Computed properties of Ca2Ni (Pnma)

The starting structure is a calculated one from the Open Quantum Materials Database.

How was it computed?
r2SCAN: meta-GGA DFT (our DFT code), gave the structure
HSE06: hybrid DFT (our DFT code), at the r2SCAN geometry
PBEsol: plane-wave DFT (our DFT code), relaxed for itself
MACE-MPA-0: machine-learned potential, relaxed for itself

Computing times, on virtual CPUs of a shared AMD EPYC server
Method | k-points | One run
r2SCAN (our DFT code) | 5×8×2 | 92 s on 1 CPU
r2SCAN (VASP) | 5×8×2 | not given
PBEsol (our DFT code) | 5×8×2 | 52 s on 1 CPU
OFR2 (VASP) | 5×8×2 | not given
r2SCAN (our DFT code, second run) | 5×8×2 | 57 s on 1 CPU
HSE06 (our DFT code) | 5×8×2 | 2.5 min on 6 CPUs
HSE12s (our DFT code) | 5×8×2 | 78 s on 6 CPUs
MACE-MPA-0 | n/a | under 1 s on 1 CPU
One run is the wall time to compute the 12-atom cell from scratch, at fixed geometry with those k-points, plus any analysis of its bands, orbitals and charges, which differs between methods.

The properties listed below are for a state with no moment on Ni. HSE06 tends to make a metal's bands too wide and its moments too large, so a GGA is often nearer to measurement. The density of states is a broadened average over interpolated bands, and can be 20% or more from the value at the Fermi level itself.

What does the calculation predict?
Property | Method and value
Formation energy (eV/atom) | r2SCAN gives −0.078, PBEsol gives −0.107, MACE-MPA-0 gives −0.140
Volume per atom (Å³) | r2SCAN gives 29.01, PBEsol gives 27.69, MACE-MPA-0 gives 29.18
Bulk modulus (GPa) | PBEsol gives 26, MACE-MPA-0 gives 27
Density of states within 0.4 eV of E_F (states/eV per atom) | r2SCAN gives 0.78, HSE06 gives 0.57, PBEsol gives 0.80
Shear modulus (GPa) | PBEsol gives 14, MACE-MPA-0 gives 15
Debye temperature from elasticity (K) | PBEsol gives 250, MACE-MPA-0 gives 256

It has no band gap in r2SCAN. It has none in HSE06 or HSE12s either.

What is known of its stability?
At 0 K, PBEsol finds no imaginary vibration at the zone centre.

Where are the atoms?
data_Ca2Ni
_symmetry_space_group_name_H-M 'Pnma'
_symmetry_Int_Tables_number 62
_cell_length_a 5.992
_cell_length_b 3.989
_cell_length_c 14.566
_cell_angle_alpha 90
_cell_angle_beta 90
_cell_angle_gamma 90
loop_
_atom_site_label
_atom_site_fract_x
_atom_site_fract_y
_atom_site_fract_z
Ca1 0.1298 0.25 0.8399
Ca2 0.3621 0.25 0.0867
Ni1 0.4052 0.25 0.487